Relaxed structures from a DFT study of interstitial Si in Te (P3121)

They can include metastable forms and reference structures, such as a clean host or a free molecule. Learned potentials proposed many of the starting structures, and made any amorphous part.

A periodic cell (SiTe54, charge +4), relaxed in HSE06:
55
Lattice="-13.4167 0 0 -6.7084 -11.6192 0 -6.7084 3.8731 11.8911" pbc="T T T"
Te -9.61 -8.85 0.028
Te -0.675 -1.099 0.005
Te -11.79 -4.96 0.059
Te -7.279 -5.018 0.065
Te -5.015 -1.111 0.076
Te -18.073 -8.656 0.156
Te -8.237 0.213 1.81
Te -7.89 -7.84 1.983
Te -5.494 -3.953 2.017
Te -14.508 -3.805 2.007
Te -10.05 -3.833 2.009
Te -12.377 -0.095 2.001
Te -3.259 -0.026 2.023
Te -16.57 -7.49 2.27
Te -12.02 -7.493 2.317
Te -9.587 -6.819 3.968
Te -18.511 -6.644 4.041
Te -7.207 -2.93 3.954
Te -16.234 -2.82 3.966
Te -11.803 -2.791 3.96
Te -14.019 0.933 3.983
Te -4.97 0.993 3.976
Te -9.774 1.137 4.032
Te -13.964 -6.522 4.067
Te -14.102 -8.725 5.907
Te -9.634 -1.021 5.882
Te -22.91 -8.945 6.012
Te -18.537 -8.77 6.039
Te -20.674 -4.892 5.969
Te -16.257 -4.89 6.002
Te -11.743 -4.871 5.963
Te -14.062 -1.146 5.978
Te -18.418 -1.016 5.965
Te -21.012 -7.923 7.859
Te -12.425 -7.738 7.896
Te -18.941 -3.782 7.925
Te -9.966 -3.785 7.859
Te -16.625 -0.028 7.931
Te -7.865 0.074 7.876
Te -16.708 -7.766 7.981
Te -14.519 -3.881 7.972
Te -12.245 -0.134 7.99
Te -11.636 -2.669 9.741
Te -20.724 -2.49 9.663
Te -23.107 -7.197 9.757
Te -14.024 -6.734 9.933
Te -16.237 -2.89 9.916
Te -18.447 0.948 9.891
Te -9.565 1.075 9.9
Te -18.427 -6.848 9.952
Te -13.948 0.873 9.974
Te -20.428 -4.492 11.768
Te -16.637 2.319 11.811
Si -22.486 -5.897 11.871
Te -9.507 -0.964 11.89

A periodic cell (SiTe54, charge +3, net moment 1 μB), relaxed in HSE06:
55
Lattice="-13.4167 0 0 -6.7084 -11.6192 0 -6.7084 3.8731 11.8911" pbc="T T T"
Te -14.092 -8.749 0.014
Te -16.195 -4.908 0.025
Te -13.966 -1.172 0.023
Te -5.038 -1.089 0.032
Te -18.349 -8.724 0.193
Te -8.382 -7.321 1.801
Te -12.079 -0.255 1.917
Te -16.339 -7.783 2.023
Te -12.348 -7.746 2
Te -14.465 -3.889 2.009
Te -10.061 -3.874 1.976
Te -5.552 -3.838 1.971
Te -7.776 -0.058 1.95
Te -3.352 0.009 1.986
Si -19.714 -8.536 2.418
Te -16.19 -2.831 3.949
Te -11.759 -2.831 3.926
Te -7.293 -2.821 3.911
Te -9.457 0.929 3.93
Te -13.727 0.959 3.853
Te -5.083 0.998 3.934
Te -18.35 -6.938 3.956
Te -14.047 -6.757 3.984
Te -9.899 -6.507 4.217
Te -9.615 -8.741 5.929
Te -7.331 -4.855 5.929
Te -5.08 -1.059 5.935
Te -14.033 -8.869 5.994
Te -11.755 -4.901 5.997
Te -16.213 -4.848 5.959
Te -9.492 -1.089 5.957
Te -18.359 -8.963 6.081
Te -13.924 -1.148 6.066
Te -16.609 -7.788 7.948
Te -12.254 -7.815 7.941
Te -21.297 -7.689 7.88
Te -19.028 -3.844 7.908
Te -16.753 -0.029 7.901
Te -7.743 -0.03 7.931
Te -14.509 -3.871 7.955
Te -9.981 -3.829 7.958
Te -12.177 -0.079 7.962
Te -16.33 -2.916 9.846
Te -11.743 -2.733 9.822
Te -13.944 1.081 9.835
Te -22.97 -6.803 9.882
Te -18.407 -6.761 9.887
Te -13.922 -6.841 9.938
Te -20.748 -2.794 9.859
Te -18.461 0.982 9.864
Te -9.455 0.986 9.902
Te -16.544 -5.105 11.652
Te -13.978 -0.913 11.828
Te -18.5 -1.058 11.884
Te -16.225 2.729 11.868

A periodic cell (SiTe54, charge +2), relaxed in HSE06:
55
Lattice="-13.4167 0 0 -6.7084 -11.6192 0 -6.7084 3.8731 11.8911" pbc="T T T"
Te -7.232 -4.924 0.033
Te -2.897 -4.915 0.006
Te -5.088 -1.04 0.015
Te -7.446 -7.987 1.722
Te -12.27 -0.081 1.943
Te -16.741 -7.768 1.986
Te -12.526 -7.603 2.001
Te -14.601 -3.875 1.992
Te -10.237 -3.91 1.989
Te -5.519 -3.848 2.012
Te -3.335 -0.018 1.983
Te -7.817 0.054 1.956
Si -11.017 -5.929 3.536
Te -11.91 -2.602 3.915
Te -13.962 0.93 3.93
Te -9.565 1.016 3.919
Te -5.058 0.999 3.93
Te -18.433 -6.755 3.961
Te -14.353 -6.753 3.959
Te -16.265 -2.859 3.968
Te -7.256 -2.832 3.952
Te -8.782 -6.969 4.119
Te -11.715 -4.778 5.806
Te -14.153 -8.835 5.925
Te -13.963 -1.088 5.948
Te -9.554 -1.013 5.941
Te -5.106 -1.019 5.929
Te -18.501 -8.797 5.974
Te -16.319 -4.915 5.987
Te -20.574 -4.797 6.026
Te -22.953 -9.029 6.083
Te -12.382 -7.77 7.86
Te -14.502 -3.921 7.931
Te -16.765 0.042 7.919
Te -12.216 -0.012 7.947
Te -7.836 0.032 7.928
Te -21.202 -7.835 7.962
Te -16.769 -7.752 7.952
Te -18.913 -3.763 8.021
Te -9.905 -3.798 8.006
Te -22.99 -6.76 9.824
Te -11.747 -2.817 9.849
Te -14.06 -6.787 9.853
Te -18.498 -6.734 9.905
Te -16.116 -2.904 9.92
Te -20.792 -2.85 9.897
Te -18.547 1.042 9.86
Te -13.957 0.964 9.913
Te -9.569 1.019 9.884
Te -20.88 -4.993 11.812
Te -11.802 -4.908 11.841
Te -18.699 -1.085 11.757
Te -16.185 -4.967 11.886
Te -7.366 2.772 11.858
Te -16.258 2.889 11.856

A periodic cell (SiTe54, charge +1, net moment 1 μB), relaxed in HSE06:
55
Lattice="-13.4167 0 0 -6.7084 -11.6192 0 -6.7084 3.8731 11.8911" pbc="T T T"
Te -18.431 -8.818 0
Te -16.234 -4.917 0.049
Te -11.811 -4.943 0.021
Te -7.435 -4.868 0.005
Te -9.55 -1.087 0.04
Te -14.039 -8.774 0.054
Te -7.77 -7.316 1.827
Te -11.926 -0.151 1.809
Te -3.647 -0.249 1.919
Te -16.752 -7.753 2.025
Te -12.301 -7.746 2.016
Te -14.553 -3.88 2.042
Te -5.643 -3.878 2.005
Te -10.063 -3.837 2.004
Te -7.793 -0.022 2.045
Te -21.012 -10.543 2.804
Te -9.469 -6.468 3.775
Te -18.51 -6.792 3.949
Te -13.993 -6.732 3.981
Te -16.301 -2.956 4.006
Te -7.318 -2.855 3.981
Te -11.752 -2.811 3.976
Te -5.113 0.909 3.964
Te -9.511 0.996 3.993
Si -13.902 1.543 5.177
Te -22.701 -8.707 5.906
Te -18.509 -8.841 5.981
Te -14.025 -8.776 5.988
Te -16.256 -5.004 6.023
Te -20.72 -4.891 5.989
Te -11.751 -4.882 5.966
Te -18.562 -1.12 5.986
Te -9.544 -1.021 6.027
Te -13.902 -0.783 6.117
Te -12.192 -7.801 7.899
Te -14.488 -3.907 7.927
Te -16.746 -0.071 7.911
Te -18.988 -3.874 7.972
Te -10.02 -3.861 7.957
Te -7.775 0.019 7.982
Te -21.068 -7.661 8.051
Te -12.174 0.12 8.123
Te -16.593 -7.647 8.196
Te -16.237 -2.873 9.849
Te -13.806 -6.776 9.895
Te -22.909 -6.71 9.901
Te -20.698 -2.856 9.928
Te -11.731 -2.883 9.927
Te -18.441 0.941 9.884
Te -14.136 1.067 9.857
Te -18.485 -6.744 9.971
Te -9.462 1.051 9.959
Te -12.082 2.68 11.83
Te -20.528 2.771 11.829
Te -16.185 -4.81 11.888

A periodic cell (SiTe54), relaxed in HSE06:
55
Lattice="-13.4167 0 0 -6.7084 -11.6192 0 -6.7084 3.8731 11.8911" pbc="T T T"
Te -14.145 -8.67 0.124
Si -16.358 -8.816 1.479
Te -7.799 -7.827 1.915
Te -14.396 -3.736 1.947
Te -12.282 -0.152 1.934
Te -7.708 -0.241 1.87
Te -3.334 -0.061 1.931
Te -10.019 -3.931 1.973
Te -5.726 -3.841 2.021
Te -12.135 -7.762 2.124
Te -16.591 -6.585 2.551
Te -16.154 -10.458 3.539
Te -9.498 -6.824 3.889
Te -16.163 -2.822 3.902
Te -13.949 0.909 3.904
Te -5.048 0.901 3.91
Te -11.715 -2.943 3.966
Te -7.459 -2.795 3.981
Te -13.604 -6.724 4.131
Te -18.88 -6.575 4.095
Te -22.962 -8.897 5.918
Te -18.469 -8.725 5.889
Te -16.201 -4.851 5.932
Te -18.487 -1.127 5.923
Te -13.945 -1.085 5.942
Te -9.519 -1.006 5.934
Te -13.959 -8.843 5.976
Te -11.628 -5.001 6.024
Te -7.49 -4.884 6.003
Te -21.2 -7.867 7.861
Te -16.802 -7.657 7.873
Te -14.469 -3.888 7.919
Te -16.728 -0.064 7.893
Te -12.15 -0.087 7.892
Te -7.768 -0.107 7.876
Te -12.267 -7.83 7.981
Te -19.107 -3.864 7.954
Te -9.947 -3.916 8.019
Te -22.902 -6.848 9.825
Te -14.081 -6.791 9.826
Te -16.221 -2.893 9.847
Te -20.798 -2.653 9.802
Te -13.933 0.936 9.81
Te -9.5 1.053 9.779
Te -18.545 -6.793 9.858
Te -18.437 0.934 9.861
Te -11.67 -3.059 10.001
Te -16.263 -4.963 11.837
Te -16.218 2.696 11.823
Te -11.76 2.736 11.834
Te -7.37 2.768 11.828
Te -25.075 -5.271 11.856
Te -18.459 -1.091 11.882
Te -14.035 -1.057 11.87
Te -9.53 -0.86 11.871

A periodic cell (SiTe54, charge -1, net moment 1 μB), relaxed in HSE06:
55
Lattice="-13.4167 0 0 -6.7084 -11.6192 0 -6.7084 3.8731 11.8911" pbc="T T T"
Te -18.361 -9.206 0.027
Te -14.242 -8.739 0.193
Si -16.381 -8.882 1.583
Te -7.797 -7.775 1.933
Te -10.068 -3.971 1.95
Te -14.364 -3.726 1.927
Te -7.803 -0.312 1.916
Te -3.352 -0.019 1.921
Te -5.723 -3.825 1.999
Te -12.267 -0.181 1.956
Te -12.232 -7.759 2.078
Te -16.559 -6.603 2.54
Te -9.527 1.08 3.612
Te -9.528 -6.773 3.88
Te -16.125 -2.813 3.881
Te -13.932 0.933 3.907
Te -5.063 0.946 3.895
Te -11.682 -2.966 3.989
Te -7.492 -2.806 3.957
Te -18.845 -6.488 4.109
Te -13.576 -6.67 4.152
Te -22.966 -8.861 5.906
Te -18.454 -8.652 5.898
Te -16.119 -4.831 5.921
Te -13.918 -1.065 5.941
Te -5.08 -1.115 5.889
Te -14.03 -8.925 6.034
Te -7.494 -4.917 5.974
Te -9.557 -1.15 5.99
Te -11.624 -5.098 6.058
Te -7.772 0.03 7.799
Te -21.232 -7.845 7.871
Te -16.784 -7.612 7.893
Te -19.046 -3.854 7.87
Te -14.399 -3.868 7.921
Te -16.753 -0.053 7.866
Te -12.137 -0.067 7.894
Te -12.286 -7.855 7.966
Te -9.902 -3.969 8.061
Te -20.685 -2.647 9.702
Te -22.941 -6.838 9.837
Te -14.059 -6.788 9.832
Te -18.548 -6.705 9.849
Te -16.191 -2.878 9.823
Te -18.451 0.934 9.836
Te -13.935 0.964 9.798
Te -9.487 1.083 9.764
Te -11.61 -3.114 10.045
Te -16.224 -4.93 11.831
Te -18.517 -1.171 11.843
Te -14.023 -1.049 11.849
Te -9.474 -0.857 11.847
Te -16.276 2.624 11.847
Te -11.772 2.808 11.822
Te -7.362 2.762 11.836

A periodic cell (SiTe54, charge -2), relaxed in HSE06:
55
Lattice="-13.4167 0 0 -6.7084 -11.6192 0 -6.7084 3.8731 11.8911" pbc="T T T"
Te -13.885 -8.782 0.018
Te -9.517 -8.721 0.033
Te -7.387 -4.726 0.016
Te -14.259 -1.455 0.179
Te -17.966 -10.787 1.72
Te -16.813 -7.516 1.85
Te -12.216 -7.684 2.012
Te -7.816 -7.635 2.004
Te -14.66 -4.118 1.982
Te -5.587 -3.816 1.972
Te -10.165 -3.744 1.956
Te -3.26 -0.041 1.987
Te -7.357 0.054 2.102
Si -12.977 -0.771 2.269
Te -12.056 -2.708 3.758
Te -18.457 -6.719 3.913
Te -14.18 0.751 3.933
Te -13.976 -6.786 3.976
Te -9.546 -6.639 3.981
Te -16.253 -2.993 3.973
Te -7.24 -2.803 3.975
Te -4.903 1.1 3.975
Te -8.962 1.045 4.123
Te -18.496 -8.902 5.885
Te -9.546 -8.696 5.956
Te -16.246 -5.019 5.987
Te -20.698 -4.877 5.969
Te -14.122 -1.106 6.039
Te -9.447 -1.144 5.977
Te -18.396 -0.963 5.981
Te -13.896 -8.939 6.052
Te -11.857 -5.016 6.087
Te -12.29 0.113 7.787
Te -16.736 -7.819 7.86
Te -21.124 -7.692 7.897
Te -18.939 -3.83 7.924
Te -10.157 -3.783 7.921
Te -14.444 -3.982 7.957
Te -7.819 -0.095 7.967
Te -16.707 0.109 7.987
Te -12.274 -7.743 8.114
Te -11.933 -2.572 9.741
Te -18.382 -6.739 9.836
Te -9.701 0.943 9.761
Te -22.748 -6.673 9.889
Te -20.66 -2.859 9.892
Te -16.189 -2.876 9.882
Te -18.501 1.09 9.897
Te -14.116 1.272 9.963
Te -14.03 -6.959 10.058
Te -11.893 -4.704 11.743
Te -9.761 -1.14 11.787
Te -15.852 2.846 11.809
Te -11.745 2.846 11.85
Te -18.487 -1.005 11.875

A periodic cell (SiTe54, charge +4), relaxed in DD-RSH-CAM:
55
Lattice="-13.4167 0 0 -6.7084 -11.6192 0 -6.7084 3.8731 11.8911" pbc="T T T"
Te -9.61 -8.872 0.038
Te -0.689 -1.119 0.005
Te -11.803 -4.984 0.061
Te -7.297 -5.034 0.057
Te -5.024 -1.132 0.065
Te -18.106 -8.678 0.173
Te -8.199 0.204 1.815
Te -7.86 -7.829 1.991
Te -5.481 -3.942 2.017
Te -14.49 -3.806 2.003
Te -10.02 -3.832 2.005
Te -12.36 -0.1 2.008
Te -3.237 -0.028 2.028
Te -16.561 -7.495 2.277
Te -12.014 -7.488 2.305
Te -9.589 -6.794 3.99
Te -18.518 -6.605 4.038
Te -7.225 -2.923 3.964
Te -16.245 -2.796 3.96
Te -11.81 -2.766 3.955
Te -14.034 0.968 3.98
Te -4.977 1.007 3.984
Te -9.773 1.146 4.033
Te -13.981 -6.493 4.062
Te -14.122 -8.749 5.899
Te -9.665 -1.056 5.877
Te -22.927 -8.978 6.013
Te -18.543 -8.789 6.03
Te -20.684 -4.927 5.983
Te -16.269 -4.911 6.003
Te -11.748 -4.901 5.968
Te -14.075 -1.16 5.97
Te -18.43 -1.052 5.957
Te -20.991 -7.917 7.858
Te -12.409 -7.748 7.886
Te -18.904 -3.772 7.937
Te -9.949 -3.781 7.871
Te -16.605 -0.028 7.929
Te -7.848 0.077 7.869
Te -16.676 -7.767 7.983
Te -14.491 -3.874 7.967
Te -12.225 -0.112 7.984
Te -23.117 -7.183 9.738
Te -20.723 -2.46 9.667
Te -11.648 -2.664 9.755
Te -18.421 -6.827 9.945
Te -14.032 -6.717 9.924
Te -16.241 -2.873 9.914
Te -18.467 0.957 9.892
Te -9.581 1.101 9.899
Te -13.966 0.898 9.969
Te -20.421 -4.501 11.766
Te -16.627 2.317 11.818
Si -22.497 -5.91 11.879
Te -9.527 -0.982 11.879

A periodic cell (SiTe54, charge +3, net moment 1 μB), relaxed in DD-RSH-CAM:
55
Lattice="-13.4167 0 0 -6.7084 -11.6192 0 -6.7084 3.8731 11.8911" pbc="T T T"
Te -14.091 -8.78 0.015
Te -16.212 -4.926 0.02
Te -13.973 -1.198 0.02
Te -5.059 -1.12 0.028
Te -18.355 -8.752 0.188
Te -8.382 -7.31 1.785
Te -12.06 -0.255 1.93
Te -16.323 -7.778 2.019
Te -12.323 -7.744 2
Te -14.451 -3.883 2.01
Te -10.045 -3.872 1.991
Te -5.534 -3.834 1.97
Te -7.753 -0.059 1.956
Te -3.338 0.006 1.973
Si -19.706 -8.528 2.421
Te -11.78 -2.797 3.929
Te -7.3 -2.801 3.915
Te -13.742 0.977 3.869
Te -9.461 0.953 3.932
Te -5.089 1.021 3.929
Te -18.351 -6.905 3.955
Te -14.053 -6.73 3.979
Te -16.201 -2.816 3.958
Te -9.906 -6.494 4.213
Te -9.638 -8.769 5.917
Te -7.343 -4.874 5.941
Te -5.092 -1.08 5.936
Te -14.043 -8.89 5.997
Te -16.209 -4.872 5.981
Te -11.767 -4.914 6.014
Te -9.507 -1.111 5.955
Te -18.371 -8.976 6.073
Te -13.946 -1.171 6.055
Te -16.574 -7.798 7.939
Te -12.226 -7.817 7.946
Te -21.276 -7.699 7.867
Te -18.998 -3.844 7.909
Te -16.73 -0.032 7.9
Te -7.719 -0.03 7.931
Te -14.477 -3.87 7.981
Te -9.942 -3.822 7.964
Te -12.159 -0.072 7.951
Te -11.749 -2.723 9.827
Te -13.956 1.103 9.834
Te -22.967 -6.783 9.866
Te -18.422 -6.755 9.867
Te -13.935 -6.826 9.934
Te -16.345 -2.886 9.859
Te -20.758 -2.777 9.861
Te -18.471 1.001 9.862
Te -9.469 1.01 9.898
Te -16.567 -5.124 11.649
Te -13.994 -0.932 11.824
Te -18.514 -1.08 11.889
Te -16.241 2.711 11.871

A periodic cell (SiTe54, charge +2), relaxed in DD-RSH-CAM:
55
Lattice="-13.4167 0 0 -6.7084 -11.6192 0 -6.7084 3.8731 11.8911" pbc="T T T"
Te -9.486 -8.871 0.003
Te -7.244 -4.942 0.024
Te -2.908 -4.94 0.004
Te -5.104 -1.063 0.016
Te -7.429 -7.99 1.725
Te -12.246 -0.076 1.949
Te -7.795 0.055 1.95
Te -16.711 -7.767 1.99
Te -12.497 -7.605 1.998
Te -14.578 -3.867 1.989
Te -10.21 -3.891 1.993
Te -5.5 -3.844 2.012
Te -3.311 -0.016 1.988
Si -11.01 -5.915 3.52
Te -11.913 -2.577 3.921
Te -13.976 0.951 3.93
Te -9.569 1.033 3.92
Te -5.067 1.011 3.939
Te -18.438 -6.737 3.959
Te -14.361 -6.73 3.951
Te -16.272 -2.837 3.961
Te -7.256 -2.809 3.956
Te -8.783 -6.971 4.134
Te -11.757 -4.806 5.795
Te -14.164 -8.856 5.928
Te -13.989 -1.103 5.945
Te -5.127 -1.051 5.928
Te -9.567 -1.034 5.945
Te -18.515 -8.819 5.98
Te -16.324 -4.936 5.983
Te -20.584 -4.819 6.036
Te -22.964 -9.069 6.095
Te -12.355 -7.772 7.866
Te -14.479 -3.905 7.945
Te -16.747 0.04 7.928
Te -7.807 0.035 7.932
Te -21.16 -7.836 7.954
Te -16.738 -7.748 7.957
Te -18.887 -3.765 8.021
Te -9.897 -3.803 8.002
Te -12.191 -0.009 7.95
Te -14.08 -6.766 9.845
Te -23.002 -6.735 9.804
Te -11.759 -2.786 9.845
Te -18.512 -6.716 9.905
Te -16.129 -2.89 9.929
Te -20.795 -2.831 9.898
Te -13.968 0.991 9.914
Te -9.58 1.04 9.88
Te -18.567 1.069 9.865
Te -20.896 -5.028 11.813
Te -11.81 -4.927 11.827
Te -18.715 -1.101 11.754
Te -16.284 2.875 11.842
Te -7.384 2.751 11.852

A periodic cell (SiTe54, charge +1, net moment 1 μB), relaxed in DD-RSH-CAM:
55
Lattice="-13.4167 0 0 -6.7084 -11.6192 0 -6.7084 3.8731 11.8911" pbc="T T T"
Te -14.049 -8.81 0.05
Te -11.839 -4.977 0.003
Te -7.434 -4.911 0.024
Te -9.563 -1.111 0.047
Te -16.259 -4.944 0.057
Te -7.746 -7.331 1.842
Te -11.897 -0.153 1.809
Te -3.613 -0.237 1.925
Te -16.722 -7.743 2.03
Te -12.275 -7.734 2.015
Te -14.521 -3.871 2.035
Te -5.605 -3.867 2.01
Te -10.034 -3.842 1.985
Te -7.757 -0.018 2.05
Te -21.012 -10.509 2.783
Te -9.484 -6.453 3.793
Te -18.5 -6.748 3.953
Te -13.997 -6.713 3.984
Te -16.326 -2.946 3.978
Te -11.744 -2.79 3.95
Te -7.32 -2.838 3.978
Te -5.144 0.929 3.951
Te -9.505 1.021 3.986
Si -13.941 1.514 5.187
Te -22.743 -8.727 5.929
Te -18.527 -8.855 6.013
Te -14.025 -8.796 6
Te -16.258 -5.015 6.027
Te -20.74 -4.917 5.99
Te -11.776 -4.896 5.954
Te -18.578 -1.145 5.986
Te -9.558 -1.051 6.017
Te -13.941 -0.828 6.129
Te -12.166 -7.782 7.93
Te -14.458 -3.922 7.944
Te -16.728 -0.08 7.937
Te -18.959 -3.86 7.966
Te -9.995 -3.849 7.951
Te -7.739 0.017 7.97
Te -21.056 -7.637 8.072
Te -12.142 0.119 8.11
Te -16.566 -7.64 8.167
Te -14.134 1.069 9.849
Te -22.909 -6.66 9.906
Te -13.837 -6.743 9.909
Te -16.235 -2.853 9.856
Te -11.735 -2.851 9.921
Te -20.708 -2.832 9.92
Te -18.463 0.967 9.888
Te -9.479 1.064 9.94
Te -18.488 -6.72 9.954
Te -12.086 2.656 11.845
Te -20.571 2.754 11.831
Te -25.153 -4.97 11.873
Te -16.21 -4.854 11.867

A periodic cell (SiTe54), relaxed in DD-RSH-CAM:
55
Lattice="-13.4167 0 0 -6.7084 -11.6192 0 -6.7084 3.8731 11.8911" pbc="T T T"
Te -14.131 -8.733 0.105
Si -16.361 -8.858 1.475
Te -14.383 -3.725 1.941
Te -7.682 -0.24 1.884
Te -12.264 -0.137 1.934
Te -3.317 -0.06 1.93
Te -7.789 -7.803 1.95
Te -9.997 -3.914 1.978
Te -5.683 -3.849 2.009
Te -12.103 -7.735 2.14
Te -16.567 -6.6 2.52
Te -9.471 1.12 3.571
Te -9.517 -6.787 3.92
Te -16.174 -2.809 3.905
Te -13.975 0.938 3.902
Te -5.051 0.924 3.912
Te -11.724 -2.905 3.957
Te -7.448 -2.775 3.959
Te -13.629 -6.677 4.132
Te -18.88 -6.518 4.105
Te -22.978 -8.931 5.939
Te -18.498 -8.722 5.886
Te -16.22 -4.868 5.94
Te -18.506 -1.152 5.925
Te -13.968 -1.104 5.938
Te -9.541 -1.057 5.931
Te -13.973 -8.848 5.981
Te -11.65 -5.029 6.021
Te -7.483 -4.934 5.984
Te -21.177 -7.873 7.874
Te -16.764 -7.656 7.863
Te -19.047 -3.853 7.948
Te -14.441 -3.879 7.924
Te -16.698 -0.056 7.894
Te -12.138 -0.073 7.887
Te -7.744 -0.08 7.86
Te -12.243 -7.816 7.981
Te -9.924 -3.922 8.017
Te -22.931 -6.829 9.826
Te -18.532 -6.764 9.847
Te -14.108 -6.774 9.818
Te -20.769 -2.683 9.816
Te -13.95 0.953 9.809
Te -9.514 1.064 9.768
Te -16.219 -2.869 9.852
Te -18.445 0.963 9.856
Te -11.685 -3.034 9.976
Te -16.236 2.67 11.828
Te -11.785 2.717 11.832
Te -7.396 2.747 11.827
Te -25.104 -5.286 11.861
Te -16.265 -4.983 11.852
Te -18.471 -1.102 11.886
Te -14.054 -1.089 11.873
Te -9.546 -0.895 11.858

A periodic cell (SiTe54, charge -1, net moment 1 μB), relaxed in DD-RSH-CAM:
55
Lattice="-13.4167 0 0 -6.7084 -11.6192 0 -6.7084 3.8731 11.8911" pbc="T T T"
Te -18.39 -9.2 0.027
Te -14.217 -8.816 0.161
Si -16.376 -8.917 1.564
Te -14.349 -3.707 1.928
Te -7.762 -0.299 1.919
Te -12.25 -0.145 1.949
Te -3.329 -0.017 1.918
Te -7.792 -7.754 1.965
Te -10.04 -3.945 1.957
Te -5.684 -3.835 1.987
Te -12.19 -7.718 2.099
Te -16.527 -6.616 2.51
Te -9.534 1.048 3.639
Te -9.551 -6.735 3.912
Te -16.135 -2.792 3.887
Te -7.477 -2.772 3.926
Te -13.958 0.973 3.899
Te -5.06 0.964 3.898
Te -11.694 -2.92 3.978
Te -18.844 -6.439 4.117
Te -13.618 -6.631 4.16
Te -22.986 -8.907 5.928
Te -18.476 -8.664 5.888
Te -7.492 -4.966 5.946
Te -16.151 -4.845 5.936
Te -13.94 -1.085 5.935
Te -5.098 -1.143 5.901
Te -11.67 -5.143 6.049
Te -9.584 -1.2 5.97
Te -14.032 -8.952 6.057
Te -7.749 0.007 7.803
Te -21.209 -7.85 7.878
Te -16.743 -7.617 7.874
Te -14.373 -3.856 7.926
Te -19.01 -3.836 7.887
Te -12.13 -0.055 7.888
Te -16.716 -0.044 7.872
Te -12.254 -7.835 7.971
Te -9.883 -3.956 8.043
Te -20.69 -2.66 9.738
Te -22.958 -6.811 9.839
Te -14.087 -6.763 9.823
Te -18.531 -6.689 9.834
Te -16.186 -2.849 9.833
Te -18.45 0.965 9.832
Te -13.95 0.981 9.799
Te -9.498 1.081 9.758
Te -11.63 -3.071 10.003
Te -16.234 -4.955 11.845
Te -9.496 -0.897 11.846
Te -16.294 2.586 11.849
Te -7.384 2.745 11.834
Te -11.791 2.773 11.823
Te -18.529 -1.195 11.855
Te -14.046 -1.087 11.856

A periodic cell (SiTe54, charge -2), relaxed in DD-RSH-CAM:
55
Lattice="-13.4167 0 0 -6.7084 -11.6192 0 -6.7084 3.8731 11.8911" pbc="T T T"
Te -13.896 -8.798 0.019
Te -9.525 -8.756 0.019
Te -7.408 -4.772 0.012
Te -14.275 -1.458 0.198
Te -17.944 -10.799 1.741
Te -16.786 -7.531 1.861
Te -10.121 -3.753 1.935
Te -12.193 -7.669 2.01
Te -7.784 -7.64 1.991
Te -14.625 -4.102 1.995
Te -5.575 -3.809 1.966
Te -3.245 -0.021 1.996
Te -7.346 0.082 2.123
Si -12.987 -0.779 2.302
Te -12.021 -2.731 3.787
Te -18.466 -6.72 3.927
Te -14.192 0.781 3.945
Te -13.984 -6.737 3.966
Te -9.541 -6.638 3.971
Te -16.281 -2.97 3.976
Te -7.253 -2.783 3.974
Te -4.928 1.128 3.982
Te -9 1.105 4.132
Te -18.518 -8.933 5.883
Te -13.934 -8.974 6.04
Te -9.579 -8.723 5.953
Te -16.275 -5.05 5.98
Te -20.715 -4.91 5.968
Te -9.443 -1.173 6
Te -14.123 -1.137 6.05
Te -18.419 -1.008 5.987
Te -11.876 -5.058 6.081
Te -12.218 0.111 7.814
Te -16.677 -7.781 7.888
Te -21.083 -7.697 7.9
Te -18.916 -3.824 7.919
Te -10.113 -3.79 7.893
Te -14.434 -3.935 7.955
Te -7.778 -0.092 7.963
Te -16.687 0.101 7.981
Te -12.23 -7.729 8.094
Te -11.93 -2.58 9.737
Te -18.373 -6.702 9.836
Te -9.723 0.964 9.763
Te -22.729 -6.643 9.879
Te -20.672 -2.827 9.884
Te -16.21 -2.84 9.88
Te -18.527 1.103 9.874
Te -14.036 -6.897 10.002
Te -14.152 1.274 9.965
Te -11.924 -4.75 11.722
Te -9.783 -1.171 11.799
Te -15.904 2.833 11.804
Te -11.769 2.832 11.847
Te -18.503 -1.029 11.863

A periodic cell (SiTe54, charge -2), relaxed in r2SCAN+rVV10:
55
Lattice="-13.4167 0 0 -6.7084 -11.6192 0 -6.7084 3.8731 11.8911" pbc="T T T"
Te -13.908 -8.819 0.039
Te -9.533 -8.766 0.029
Te -11.8 -4.926 -0.001
Te -7.405 -4.813 0.004
Te -14.255 -1.466 0.207
Te -17.944 -10.789 1.69
Te -16.79 -7.497 1.869
Te -10.085 -3.764 1.947
Te -12.171 -7.687 2.029
Te -7.771 -7.632 2.001
Te -14.623 -4.121 1.998
Te -5.56 -3.815 1.957
Te -3.251 -0.02 1.984
Te -7.348 0.047 2.112
Si -12.959 -0.761 2.294
Te -11.997 -2.707 3.803
Te -18.496 -6.678 3.918
Te -14.177 0.793 3.923
Te -13.971 -6.733 3.984
Te -9.544 -6.606 3.979
Te -16.292 -2.954 3.969
Te -7.272 -2.787 3.967
Te -4.917 1.136 3.982
Te -9.001 1.078 4.117
Te -18.563 -8.941 5.862
Te -9.583 -8.722 5.962
Te -16.297 -5.061 5.975
Te -20.712 -4.929 5.983
Te -14.129 -1.151 6.04
Te -9.458 -1.191 5.991
Te -18.406 -1.037 5.987
Te -13.919 -8.984 6.062
Te -11.876 -5.045 6.08
Te -12.219 0.112 7.795
Te -16.701 -7.79 7.857
Te -21.092 -7.682 7.917
Te -14.428 -3.936 7.945
Te -18.89 -3.826 7.934
Te -10.109 -3.8 7.925
Te -7.754 -0.113 7.962
Te -16.664 0.095 7.992
Te -12.22 -7.742 8.118
Te -11.963 -2.527 9.738
Te -9.714 0.985 9.747
Te -18.378 -6.68 9.818
Te -22.762 -6.611 9.888
Te -20.673 -2.823 9.899
Te -16.215 -2.831 9.884
Te -18.522 1.1 9.891
Te -14.152 1.266 9.941
Te -14.028 -6.884 10.032
Te -11.944 -4.703 11.702
Te -9.776 -1.161 11.776
Te -15.932 2.812 11.807
Te -11.777 2.811 11.829
